Relaxed structures: RbKMgH4

Films of RbKMgH4 with (100) faces were cut to different thicknesses. Each has the bulk's composition, and bare surfaces. The in-plane lattice was held at the bulk's, and all atoms relaxed.

RbKMgH4 (I4mm), relaxed in r2SCAN+rVV10:
{"group": "I4mm", "cell": {"a": 4.057, "c": 13.793}, "sites": [["H", "2a", 0, 0, 0.2066], ["H", "2a", 0, 0, 0.4954], ["H", "4b", 0, 0.5, 0.3493], ["K", "2a", 0, 0, 0.7109], ["Mg", "2a", 0, 0, 0.3503], ["Rb", "2a", 0, 0, 0.9994]]}

The (100) surface of RbKMgH4 (I4mm), 4.1 Å film, relaxed in HSE06:
14
Lattice="13.9557 0 0 0 4.0894 0 0 0 15.0268" pbc="T T F"
H 4.823 0 5.936
Rb 7.057 2.045 6.144
K 2.729 2.045 6.486
H 9.988 2.045 6.826
H 13.845 2.045 6.98
H 11.911 0 7.057
Mg 11.907 2.045 7.15
Mg 4.929 0 7.877
H 6.867 0 8.047
H 4.933 2.045 7.969
H 3.01 0 8.201
K 9.706 0 8.541
Rb 0.079 0 8.883
H 11.801 2.045 9.091

The (100) surface of RbKMgH4 (I4mm), 4.1 Å film, relaxed in PBEsol:
14
Lattice="13.7693 0 0 0 4.0537 0 0 0 15.0268" pbc="T T F"
H 4.756 0 5.979
Rb 6.954 2.027 6.167
K 2.694 2.027 6.509
H 9.825 2.027 6.806
H 11.756 0 7.022
H 13.693 2.027 6.971
Mg 11.75 2.027 7.106
Mg 4.865 0 7.921
H 4.871 2.027 8.004
H 6.808 0 8.056
H 2.94 0 8.221
K 9.579 0 8.518
Rb 0.07 0 8.86
H 11.641 2.027 9.048

The (100) surface of RbKMgH4 (I4mm), 4.1 Å film, relaxed in r2SCAN:
14
Lattice="13.9135 0 0 0 4.0796 0 0 0 15.0268" pbc="T T F"
H 4.803 0 5.947
Rb 7.045 2.04 6.132
K 2.715 2.04 6.478
H 9.953 2.04 6.817
H 13.808 2.04 6.974
H 11.875 0 7.054
Mg 11.871 2.04 7.14
Mg 4.914 0 7.887
H 4.918 2.04 7.972
H 6.852 0 8.052
H 2.997 0 8.21
K 9.672 0 8.548
Rb 0.088 0 8.894
H 11.759 2.04 9.08

The (100) surface of RbKMgH4 (I4mm), 4.1 Å film, relaxed in r2SCAN+rVV10:
14
Lattice="13.7939 0 0 0 4.0576 0 0 0 15.0268" pbc="T T F"
H 4.758 0 5.958
Rb 6.991 2.029 6.13
K 2.684 2.029 6.474
H 9.854 2.029 6.805
H 11.774 0 7.044
H 13.706 2.029 6.965
Mg 11.77 2.029 7.127
Mg 4.873 0 7.9
H 4.877 2.029 7.983
H 6.809 0 8.061
H 2.957 0 8.222
K 9.581 0 8.552
Rb 0.094 0 8.897
H 11.655 2.029 9.069

The (100) surface of RbKMgH4 (I4mm), 6.1 Å film, relaxed in HSE06:
21
Lattice="13.9557 0 0 0 4.0894 0 0 0 17.0535" pbc="T T F"
H 13.864 2.045 6.448
H 4.831 0 6.491
H 11.879 0 6.524
Rb 7.02 2.045 6.467
K 2.824 2.045 6.579
H 9.925 2.045 6.561
Mg 11.896 2.045 6.605
H 2.855 0 8.527
Mg 4.871 0 8.527
H 6.902 0 8.527
K 10.003 0 8.527
Rb 13.904 0 8.527
H 4.862 2.045 8.527
H 11.921 2.045 8.527
Mg 11.896 2.045 10.448
H 11.879 0 10.53
K 2.824 2.045 10.475
H 9.925 2.045 10.492
H 4.831 0 10.563
Rb 7.02 2.045 10.586
H 13.864 2.045 10.605

The (100) surface of RbKMgH4 (I4mm), 6.1 Å film, relaxed in PBEsol:
21
Lattice="13.7693 0 0 0 4.0537 0 0 0 17.0535" pbc="T T F"
H 4.77 0 6.499
H 11.722 0 6.536
Rb 6.921 2.027 6.49
H 13.711 2.027 6.472
K 2.781 2.027 6.596
H 9.766 2.027 6.586
Mg 11.737 2.027 6.605
H 2.799 0 8.527
Mg 4.808 0 8.527
H 6.835 0 8.527
K 9.861 0 8.527
Rb 13.717 0 8.527
H 4.8 2.027 8.527
H 11.764 2.027 8.527
Mg 11.737 2.027 10.449
H 11.722 0 10.517
K 2.781 2.027 10.458
H 9.766 2.027 10.467
H 4.77 0 10.555
Rb 6.921 2.027 10.564
H 13.711 2.027 10.581

The (100) surface of RbKMgH4 (I4mm), 6.1 Å film, relaxed in r2SCAN:
21
Lattice="13.9135 0 0 0 4.0796 0 0 0 17.0535" pbc="T T F"
H 13.827 2.04 6.448
H 4.816 0 6.494
H 11.843 0 6.529
Rb 7.002 2.04 6.46
K 2.811 2.04 6.578
H 9.892 2.04 6.565
Mg 11.859 2.04 6.608
H 2.847 0 8.527
Mg 4.858 0 8.527
H 6.889 0 8.527
K 9.959 0 8.527
Rb 13.874 0 8.527
H 4.847 2.04 8.527
H 11.885 2.04 8.527
Mg 11.859 2.04 10.445
H 11.843 0 10.524
K 2.811 2.04 10.475
H 9.892 2.04 10.489
H 4.816 0 10.559
Rb 7.002 2.04 10.594
H 13.827 2.04 10.606

The (100) surface of RbKMgH4 (I4mm), 6.1 Å film, relaxed in r2SCAN+rVV10:
21
Lattice="13.7939 0 0 0 4.0576 0 0 0 17.0535" pbc="T T F"
H 13.724 2.029 6.45
H 4.774 0 6.494
H 11.741 0 6.529
Rb 6.942 2.029 6.459
K 2.78 2.029 6.579
H 9.794 2.029 6.567
Mg 11.757 2.029 6.607
H 2.815 0 8.527
Mg 4.818 0 8.527
H 6.846 0 8.527
K 9.858 0 8.527
Rb 13.762 0 8.527
H 4.809 2.029 8.527
H 11.781 2.029 8.527
Mg 11.757 2.029 10.446
H 11.741 0 10.524
K 2.78 2.029 10.474
H 9.794 2.029 10.486
H 4.774 0 10.559
Rb 6.942 2.029 10.594
H 13.724 2.029 10.604

The (100) surface of RbKMgH4 (I4mm), 8.1 Å film, relaxed in HSE06:
28
Lattice="13.9557 0 0 0 4.0894 0 0 0 19.0803" pbc="T T F"
H 4.8 0 6.275
Rb 7.014 2.045 6.306
K 2.794 2.045 6.506
H 13.834 2.045 6.618
H 9.965 2.045 6.693
H 11.89 0 6.762
Mg 11.905 2.045 6.815
Mg 4.883 0 8.294
H 6.913 0 8.257
H 4.877 2.045 8.304
H 2.871 0 8.371
K 9.953 0 8.574
Rb 13.939 0 8.655
H 11.902 2.045 8.783
H 4.924 0 10.298
Rb 6.961 2.045 10.425
K 2.975 2.045 10.506
H 9.849 2.045 10.709
H 11.855 0 10.777
Mg 11.861 2.045 10.786
H 13.891 2.045 10.823
Mg 4.927 0 12.266
H 4.912 2.045 12.318
H 2.987 0 12.387
H 6.856 0 12.463
K 9.772 0 12.574
Rb 0.036 0 12.775
H 11.778 2.045 12.806

The (100) surface of RbKMgH4 (I4mm), 8.1 Å film, relaxed in PBEsol:
28
Lattice="13.7693 0 0 0 4.0537 0 0 0 19.0803" pbc="T T F"
H 4.741 0 6.303
Rb 6.921 2.027 6.341
K 2.75 2.027 6.536
H 13.682 2.027 6.64
H 9.799 2.027 6.717
H 11.73 0 6.76
Mg 11.745 2.027 6.806
Mg 4.82 0 8.314
H 6.845 0 8.281
H 4.816 2.027 8.326
H 2.815 0 8.391
K 9.814 0 8.581
Rb 13.748 0 8.659
H 11.744 2.027 8.769
H 4.859 0 10.311
Rb 6.863 2.027 10.422
K 2.929 2.027 10.499
H 9.7 2.027 10.689
H 11.7 0 10.754
Mg 11.705 2.027 10.766
H 13.73 2.027 10.799
Mg 4.86 0 12.275
H 4.846 2.027 12.32
H 2.914 0 12.363
H 6.798 0 12.44
K 9.634 0 12.544
Rb 0.037 0 12.739
H 11.625 2.027 12.777

The (100) surface of RbKMgH4 (I4mm), 8.1 Å film, relaxed in r2SCAN:
28
Lattice="13.9135 0 0 0 4.0796 0 0 0 19.0803" pbc="T T F"
H 4.784 0 6.278
Rb 7.002 2.04 6.293
K 2.776 2.04 6.501
H 13.798 2.04 6.621
H 9.927 2.04 6.704
H 11.851 0 6.771
Mg 11.867 2.04 6.823
Mg 4.869 0 8.295
H 6.898 0 8.258
H 4.862 2.04 8.304
H 2.863 0 8.374
K 9.914 0 8.59
Rb 13.908 0 8.669
H 11.866 2.04 8.784
H 4.909 0 10.296
Rb 6.951 2.04 10.412
K 2.957 2.04 10.49
H 9.82 2.04 10.706
H 11.819 0 10.776
Mg 11.826 2.04 10.785
H 13.855 2.04 10.822
Mg 4.91 0 12.257
H 4.895 2.04 12.31
H 2.97 0 12.376
H 6.841 0 12.459
K 9.733 0 12.58
Rb 0.045 0 12.787
H 11.741 2.04 12.803

The (100) surface of RbKMgH4 (I4mm), 8.1 Å film, relaxed in r2SCAN+rVV10:
28
Lattice="13.7939 0 0 0 4.0576 0 0 0 19.0803" pbc="T T F"
H 4.743 0 6.283
Rb 6.948 2.029 6.296
K 2.742 2.029 6.504
H 13.696 2.029 6.626
H 9.826 2.029 6.711
H 11.749 0 6.771
Mg 11.765 2.029 6.823
Mg 4.828 0 8.3
H 6.854 0 8.265
H 4.822 2.029 8.311
H 2.83 0 8.382
K 9.816 0 8.6
Rb 0 0 8.678
H 11.765 2.029 8.782
H 4.868 0 10.298
Rb 6.897 2.029 10.402
K 2.919 2.029 10.481
H 9.727 2.029 10.699
H 11.719 0 10.77
Mg 11.725 2.029 10.78
H 13.751 2.029 10.815
Mg 4.868 0 12.257
H 4.852 2.029 12.309
H 2.929 0 12.369
H 6.799 0 12.455
K 9.639 0 12.576
Rb 0.051 0 12.785
H 11.64 2.029 12.797

The (100) surface of RbKMgH4 (I4mm), 10.1 Å film, relaxed in HSE06:
35
Lattice="13.9557 0 0 0 4.0894 0 0 0 21.1071" pbc="T T F"
H 4.812 0 6.419
Rb 7.004 2.045 6.408
H 13.83 2.045 6.458
H 11.86 0 6.565
K 2.833 2.045 6.584
H 9.919 2.045 6.574
Mg 11.878 2.045 6.641
Mg 4.89 0 8.45
H 6.891 0 8.412
H 2.898 0 8.499
K 9.966 0 8.487
Rb 13.925 0 8.483
H 4.878 2.045 8.471
H 11.889 2.045 8.585
H 4.905 0 10.554
H 11.873 0 10.554
K 2.972 2.045 10.554
Rb 6.966 2.045 10.554
H 9.869 2.045 10.554
Mg 11.888 2.045 10.554
H 13.923 2.045 10.554
H 11.889 2.045 12.522
H 2.898 0 12.608
K 9.966 0 12.62
Rb 13.925 0 12.624
H 4.878 2.045 12.636
Mg 4.89 0 12.657
H 6.891 0 12.695
H 11.86 0 14.542
K 2.833 2.045 14.524
H 9.919 2.045 14.533
Mg 11.878 2.045 14.466
H 13.83 2.045 14.649
H 4.812 0 14.688
Rb 7.004 2.045 14.699

The (100) surface of RbKMgH4 (I4mm), 10.1 Å film, relaxed in PBEsol:
35
Lattice="13.7693 0 0 0 4.0537 0 0 0 21.1071" pbc="T T F"
Rb 6.905 2.027 6.449
H 4.749 0 6.453
H 13.681 2.027 6.498
H 11.705 0 6.586
K 2.784 2.027 6.622
H 9.76 2.027 6.613
Mg 11.722 2.027 6.651
H 6.828 0 8.436
H 2.837 0 8.523
Mg 4.827 0 8.472
K 9.824 0 8.504
Rb 13.736 0 8.506
H 4.816 2.027 8.493
H 11.732 2.027 8.592
H 4.843 0 10.554
H 11.716 0 10.554
K 2.92 2.027 10.554
Rb 6.874 2.027 10.554
H 9.718 2.027 10.554
Mg 11.728 2.027 10.554
H 13.759 2.027 10.554
H 11.732 2.027 12.515
H 2.837 0 12.584
Mg 4.827 0 12.635
K 9.824 0 12.603
Rb 13.736 0 12.602
H 4.816 2.027 12.615
H 6.828 0 12.672
H 11.705 0 14.521
K 2.784 2.027 14.485
H 9.76 2.027 14.494
Mg 11.722 2.027 14.456
H 13.681 2.027 14.609
H 4.749 0 14.655
Rb 6.905 2.027 14.658

The (100) surface of RbKMgH4 (I4mm), 10.1 Å film, relaxed in r2SCAN:
35
Lattice="13.9135 0 0 0 4.0796 0 0 0 21.1071" pbc="T T F"
H 4.793 0 6.431
Rb 6.984 2.04 6.402
H 13.794 2.04 6.46
H 11.823 0 6.573
K 2.813 2.04 6.59
H 9.884 2.04 6.582
Mg 11.841 2.04 6.647
H 6.88 0 8.416
H 2.887 0 8.51
Mg 4.877 0 8.458
K 9.924 0 8.495
Rb 13.894 0 8.49
H 4.864 2.04 8.478
H 11.853 2.04 8.587
H 4.893 0 10.554
H 11.838 0 10.554
K 2.957 2.04 10.554
Rb 6.956 2.04 10.554
H 9.84 2.04 10.554
Mg 11.851 2.04 10.554
H 13.886 2.04 10.554
H 11.853 2.04 12.52
H 2.887 0 12.597
Mg 4.877 0 12.649
K 9.924 0 12.612
Rb 13.894 0 12.617
H 4.864 2.04 12.63
H 6.88 0 12.691
H 11.823 0 14.534
K 2.813 2.04 14.517
H 9.884 2.04 14.525
Mg 11.841 2.04 14.46
H 13.794 2.04 14.648
H 4.793 0 14.676
Rb 6.984 2.04 14.706

The (100) surface of RbKMgH4 (I4mm), 10.1 Å film, relaxed in r2SCAN+rVV10:
35
Lattice="13.7939 0 0 0 4.0576 0 0 0 21.1071" pbc="T T F"
H 4.75 0 6.443
Rb 6.925 2.029 6.408
H 13.694 2.029 6.47
H 11.723 0 6.579
K 2.777 2.029 6.602
H 9.786 2.029 6.592
Mg 11.74 2.029 6.652
H 6.839 0 8.426
H 2.852 0 8.525
Mg 4.836 0 8.469
K 9.823 0 8.504
Rb 13.781 0 8.503
H 4.825 2.029 8.488
H 11.751 2.029 8.59
H 4.855 0 10.554
H 11.736 0 10.554
K 2.92 2.029 10.554
Rb 6.903 2.029 10.554
H 9.745 2.029 10.554
Mg 11.748 2.029 10.554
H 13.781 2.029 10.554
H 11.751 2.029 12.517
H 2.852 0 12.582
Mg 4.836 0 12.638
K 9.823 0 12.603
Rb 13.781 0 12.604
H 4.825 2.029 12.619
H 6.839 0 12.681
H 11.723 0 14.528
K 2.777 2.029 14.506
H 9.786 2.029 14.515
Mg 11.74 2.029 14.455
H 13.694 2.029 14.637
H 4.75 0 14.664
Rb 6.925 2.029 14.699
